Relaxed structures: BAlN2

Biaxial strain was applied to BAlN2 in the (001) plane. Positive strain is tensile. Indices refer to the conventional cell of the ordered crystal (Pca21). The atoms and the rest of the lattice relaxed, so that the only stress is the imposed one.

BAlN2 (Pca21), relaxed in TPSS (VASP):
{"group": "Pca2_1", "cell": {"a": 4.812, "b": 5.928, "c": 4.451}, "sites": [["Al", "4a", 0.0714, 0.1447, 0.5129], ["B", "4a", 0.0899, 0.6045, 0.5006], ["N", "4a", 0.0426, 0.1558, 0.0879], ["N", "4a", 0.1046, 0.5874, 0.1385]]}

BAlN2 (Pca21), -3% biaxial strain in the (001) plane, relaxed in r2SCAN (VASP):
{"group": "Pca2_1", "cell": {"a": 4.665, "b": 5.702, "c": 4.547}, "sites": [["Al", "4a", 0.0732, 0.1448, 0.4992], ["B", "4a", 0.089, 0.6072, 0.5057], ["N", "4a", 0.0446, 0.1534, 0.0929], ["N", "4a", 0.1035, 0.5902, 0.1422]]}

BAlN2 (Pca21), -3% biaxial strain in the (001) plane, relaxed in PBEsol (VASP):
{"group": "Pca2_1", "cell": {"a": 4.648, "b": 5.746, "c": 4.519}, "sites": [["Al", "4a", 0.0708, 0.1453, 0.5023], ["B", "4a", 0.0897, 0.6058, 0.504], ["N", "4a", 0.0412, 0.155, 0.0905], ["N", "4a", 0.1038, 0.5876, 0.1431]]}

BAlN2 (Pca21), -3% biaxial strain in the (001) plane, relaxed in TPSS (VASP):
{"group": "Pca2_1", "cell": {"a": 4.668, "b": 5.75, "c": 4.552}, "sites": [["Al", "4a", 0.0717, 0.145, 0.5006], ["B", "4a", 0.0896, 0.6062, 0.505], ["N", "4a", 0.0424, 0.1543, 0.0918], ["N", "4a", 0.1034, 0.5889, 0.1427]]}

BAlN2 (Pca21), -1.5% biaxial strain in the (001) plane, relaxed in r2SCAN (VASP):
{"group": "Pca2_1", "cell": {"a": 4.738, "b": 5.791, "c": 4.496}, "sites": [["Al", "4a", 0.0731, 0.1445, 0.5053], ["B", "4a", 0.0892, 0.6065, 0.5032], ["N", "4a", 0.0446, 0.1542, 0.0913], ["N", "4a", 0.1041, 0.5894, 0.1403]]}

BAlN2 (Pca21), -1.5% biaxial strain in the (001) plane, relaxed in PBEsol (VASP):
{"group": "Pca2_1", "cell": {"a": 4.72, "b": 5.835, "c": 4.467}, "sites": [["Al", "4a", 0.0708, 0.1451, 0.5088], ["B", "4a", 0.0899, 0.6051, 0.5019], ["N", "4a", 0.0412, 0.1558, 0.0886], ["N", "4a", 0.1045, 0.5868, 0.1406]]}

BAlN2 (Pca21), -1.5% biaxial strain in the (001) plane, relaxed in TPSS (VASP):
{"group": "Pca2_1", "cell": {"a": 4.74, "b": 5.839, "c": 4.503}, "sites": [["Al", "4a", 0.0716, 0.1447, 0.5066], ["B", "4a", 0.0897, 0.6054, 0.5027], ["N", "4a", 0.0424, 0.1551, 0.0901], ["N", "4a", 0.104, 0.5882, 0.1406]]}

BAlN2 (Pca21), +1.5% biaxial strain in the (001) plane, relaxed in r2SCAN (VASP):
{"group": "Pca2_1", "cell": {"a": 4.882, "b": 5.967, "c": 4.388}, "sites": [["Al", "4a", 0.0727, 0.1445, 0.5186], ["B", "4a", 0.0896, 0.6045, 0.4987], ["N", "4a", 0.0451, 0.1554, 0.0864], ["N", "4a", 0.1052, 0.5878, 0.1363]]}

BAlN2 (Pca21), +1.5% biaxial strain in the (001) plane, relaxed in PBEsol (VASP):
{"group": "Pca2_1", "cell": {"a": 4.864, "b": 6.013, "c": 4.355}, "sites": [["Al", "4a", 0.0702, 0.1452, 0.5234], ["B", "4a", 0.0903, 0.603, 0.498], ["N", "4a", 0.0416, 0.1572, 0.083], ["N", "4a", 0.1059, 0.5851, 0.1356]]}

BAlN2 (Pca21), +1.5% biaxial strain in the (001) plane, relaxed in TPSS (VASP):
{"group": "Pca2_1", "cell": {"a": 4.884, "b": 6.017, "c": 4.397}, "sites": [["Al", "4a", 0.071, 0.1448, 0.5197], ["B", "4a", 0.0902, 0.6035, 0.4987], ["N", "4a", 0.0428, 0.1564, 0.0852], ["N", "4a", 0.1052, 0.5865, 0.1364]]}

BAlN2 (Pca21), +3% biaxial strain in the (001) plane, relaxed in r2SCAN (VASP):
{"group": "Pca2_1", "cell": {"a": 4.954, "b": 6.055, "c": 4.326}, "sites": [["Al", "4a", 0.0722, 0.1447, 0.5268], ["B", "4a", 0.0899, 0.6032, 0.4965], ["N", "4a", 0.0453, 0.1559, 0.0829], ["N", "4a", 0.1057, 0.5868, 0.1338]]}

BAlN2 (Pca21), +3% biaxial strain in the (001) plane, relaxed in PBEsol (VASP):
{"group": "Pca2_1", "cell": {"a": 4.935, "b": 6.102, "c": 4.293}, "sites": [["Al", "4a", 0.0697, 0.1455, 0.5322], ["B", "4a", 0.0907, 0.6016, 0.4962], ["N", "4a", 0.0418, 0.1577, 0.079], ["N", "4a", 0.1065, 0.584, 0.1327]]}

BAlN2 (Pca21), +3% biaxial strain in the (001) plane, relaxed in TPSS (VASP):
{"group": "Pca2_1", "cell": {"a": 4.957, "b": 6.106, "c": 4.339}, "sites": [["Al", "4a", 0.0705, 0.145, 0.5274], ["B", "4a", 0.0905, 0.6021, 0.4968], ["N", "4a", 0.0431, 0.1569, 0.0818], ["N", "4a", 0.1058, 0.5855, 0.134]]}

BAlN2 (Pca21), +3% biaxial strain in the (001) plane, other dimensions held, relaxed in r2SCAN (VASP):
{"group": "Pca2_1", "cell": {"a": 4.954, "b": 6.055, "c": 4.444}, "sites": [["Al", "4a", 0.0736, 0.1444, 0.5166], ["B", "4a", 0.0894, 0.6047, 0.4989], ["N", "4a", 0.0461, 0.1555, 0.0876], ["N", "4a", 0.1046, 0.5887, 0.1369]]}

BAlN2 (Pca21), +3% biaxial strain in the (001) plane, other dimensions held, relaxed in PBEsol (VASP):
{"group": "Pca2_1", "cell": {"a": 4.935, "b": 6.102, "c": 4.413}, "sites": [["Al", "4a", 0.0712, 0.1452, 0.521], ["B", "4a", 0.0903, 0.6031, 0.4984], ["N", "4a", 0.0426, 0.1574, 0.0842], ["N", "4a", 0.1054, 0.5858, 0.1364]]}

BAlN2 (Pca21), +3% biaxial strain in the (001) plane, other dimensions held, relaxed in TPSS (VASP):
{"group": "Pca2_1", "cell": {"a": 4.957, "b": 6.106, "c": 4.451}, "sites": [["Al", "4a", 0.072, 0.1447, 0.5179], ["B", "4a", 0.0901, 0.6035, 0.4989], ["N", "4a", 0.0438, 0.1566, 0.0862], ["N", "4a", 0.1048, 0.5873, 0.137]]}
